Relaxed structures: ZnSiN2

One point defect at a time was put into ZnSiN2: N vacancy (next to 3 Si and 1 Zn); Zn vacancy; Li interstitial. The perfect cell has 28 atoms. Its lattice was held, and the atoms relaxed.

A neutral N vacancy (next to 3 Si and 1 Zn) in ZnSiN2 (R3m), 28-atom cell, spin-polarized, relaxed in PBE (VASP):
{"group": "R3", "cell": {"a": 8.164, "c": 15.69}, "sites": [["N", "3a", 0, 0, 0.0424], ["N", "9b", 0.0412, 0.2295, 0.2286], ["N", "9b", 0.0478, 0.237, 0.7032], ["N", "9b", 0.1413, 0.7038, 0.5618], ["N", "9b", 0.1473, 0.7134, 0.0448], ["Si", "3a", 0, 0, 0.9361], ["Si", "9b", 0.0517, 0.2486, 0.5968], ["Si", "9b", 0.1439, 0.7111, 0.938], ["Zn", "3a", 0, 0, 0.4407], ["Zn", "9b", 0.0472, 0.2382, 0.0926], ["Zn", "9b", 0.144, 0.7137, 0.424]]}

A neutral Zn vacancy in ZnSiN2 (R3m), 28-atom cell, spin-polarized, relaxed in PBE (VASP):
{"group": "R3", "cell": {"a": 8.164, "c": 15.69}, "sites": [["N", "3a", 0, 0, 0.1397], ["N", "3a", 0, 0, 0.6145], ["N", "9b", 0.049, 0.24, 0.7989], ["N", "9b", 0.0556, 0.2427, 0.2811], ["N", "9b", 0.1429, 0.7141, 0.1329], ["N", "9b", 0.1499, 0.7104, 0.6124], ["Si", "3a", 0, 0, 0.5066], ["Si", "9b", 0.0486, 0.2336, 0.1734], ["Si", "9b", 0.1462, 0.7141, 0.5061], ["Zn", "9b", 0.0569, 0.2479, 0.6629], ["Zn", "9b", 0.1438, 0.7245, 0.9966]]}

A neutral Li interstitial in ZnSiN2 (R3m), 28-atom cell, relaxed in PBE (VASP):
29
Lattice="3.0856 3.5629 5.2299 4.6284 -0.8907 -5.2299 -1.5428 4.4536 -5.2299" pbc="T T T"
N 1.602 4.451 -7.268
N 4.693 4.772 -7.218
Zn 4.616 -0.564 -5.374
Zn 4.458 4.357 -5.323
Zn 3.182 1.794 -5.191
Zn 1.469 4.48 -5.099
N -0.128 3.507 -4.559
N 3.044 3.57 -4.36
N 4.763 1.019 -4.332
N 4.772 6.19 -4.247
Si 6.282 5.425 -3.914
Si 1.667 0.947 -2.674
Si 4.717 0.919 -2.662
Si 3.092 3.494 -2.685
Si 1.563 6.295 -2.673
Li 0.271 3.736 -2.511
Si 4.505 6.293 -2.537
Si 6.178 3.492 -2.381
N 4.6 2.646 -2.053
N 3.047 5.317 -2.067
N 5.993 5.343 -2.106
N 1.785 2.571 -1.988
Zn 3.363 5.22 -0.071
Zn 4.734 2.637 0.052
Zn 1.681 2.782 0.051
N 3.167 1.811 0.885
N 4.774 4.41 0.878
N 1.588 4.613 1.069
N 3.261 3.582 3.104
